Relaxed structures: GeSiCSn

In GeSiCSn, every Si atom was replaced by V, Nb, Ta or Pb. Each began in the structure of GeSiCSn, and the atoms and the lattice relaxed within its symmetry.

GeSiCSn (P3m1), relaxed in PBEsol (VASP):
{"group": "P3m1", "cell": {"a": 3.716, "c": 12.307}, "sites": [["C", "1a", 0, 0, 0.7467], ["C", "1c", "2/3", "1/3", 0.9802], ["Ge", "1b", "1/3", "2/3", 0.2511], ["Ge", "1c", "2/3", "1/3", 0.5159], ["Si", "1a", 0, 0, 0.5916], ["Si", "1c", "2/3", "1/3", 0.3231], ["Sn", "1b", "1/3", "2/3", 0.0365], ["Sn", "1c", "2/3", "1/3", 0.8028]]}

GeVCSn (P3m1), spin-polarized, unstable to distortion according to a learned potential, relaxed in PBEsol (VASP) (doubtful: the result may have an error that comes from the set-up or the analysis):
{"group": "P3m1", "cell": {"a": 3.452, "c": 13.945}, "sites": [["C", "1a", 0, 0, 0.7591], ["C", "1c", "2/3", "1/3", 0.9716], ["Ge", "1b", "1/3", "2/3", 0.217], ["Ge", "1c", "2/3", "1/3", 0.5081], ["Sn", "1b", "1/3", "2/3", 0.028], ["Sn", "1c", "2/3", "1/3", 0.8147], ["V", "1a", 0, 0, 0.6189], ["V", "1c", "2/3", "1/3", 0.3305]]}

GeNbCSn (P3m1), unstable to distortion according to a learned potential, relaxed in PBEsol (VASP):
{"group": "P3m1", "cell": {"a": 3.338, "c": 14.971}, "sites": [["C", "1a", 0, 0, 0.7672], ["C", "1c", "2/3", "1/3", 0.9694], ["Ge", "1b", "1/3", "2/3", 0.2036], ["Ge", "1c", "2/3", "1/3", 0.4957], ["Nb", "1a", 0, 0, 0.6324], ["Nb", "1c", "2/3", "1/3", 0.3265], ["Sn", "1b", "1/3", "2/3", 0.0274], ["Sn", "1c", "2/3", "1/3", 0.8258]]}

GeTaCSn (P3m1), unstable to distortion according to a learned potential, relaxed in PBEsol (VASP):
{"group": "P3m1", "cell": {"a": 3.31, "c": 15.096}, "sites": [["C", "1a", 0, 0, 0.7674], ["C", "1c", "2/3", "1/3", 0.9686], ["Ge", "1b", "1/3", "2/3", 0.2018], ["Ge", "1c", "2/3", "1/3", 0.496], ["Sn", "1b", "1/3", "2/3", 0.0272], ["Sn", "1c", "2/3", "1/3", 0.8267], ["Ta", "1a", 0, 0, 0.6335], ["Ta", "1c", "2/3", "1/3", 0.3267]]}

GePbCSn (P3m1), unstable to distortion according to a learned potential, relaxed in PBEsol (VASP):
{"group": "P3m1", "cell": {"a": 3.506, "c": 16.336}, "sites": [["C", "1a", 0, 0, 0.7884], ["C", "1c", "2/3", "1/3", 0.9671], ["Ge", "1b", "1/3", "2/3", 0.1807], ["Ge", "1c", "2/3", "1/3", 0.5039], ["Pb", "1a", 0, 0, 0.6441], ["Pb", "1c", "2/3", "1/3", 0.318], ["Sn", "1b", "1/3", "2/3", 0.0136], ["Sn", "1c", "2/3", "1/3", 0.8322]]}

GeVCSn (P3m1), held on the lattice of GeSiCSn, spin-polarized, relaxed in PBEsol (VASP) (doubtful: the result may have an error that comes from the set-up or the analysis):
{"group": "P3m1", "cell": {"a": 3.717, "c": 12.301}, "sites": [["C", "1a", 0, 0, 0.7601], ["C", "1c", "2/3", "1/3", 0.9743], ["Ge", "1b", "1/3", "2/3", 0.2373], ["Ge", "1c", "2/3", "1/3", 0.5178], ["Sn", "1b", "1/3", "2/3", 0.0274], ["Sn", "1c", "2/3", "1/3", 0.7975], ["V", "1a", 0, 0, 0.6078], ["V", "1c", "2/3", "1/3", 0.3258]]}
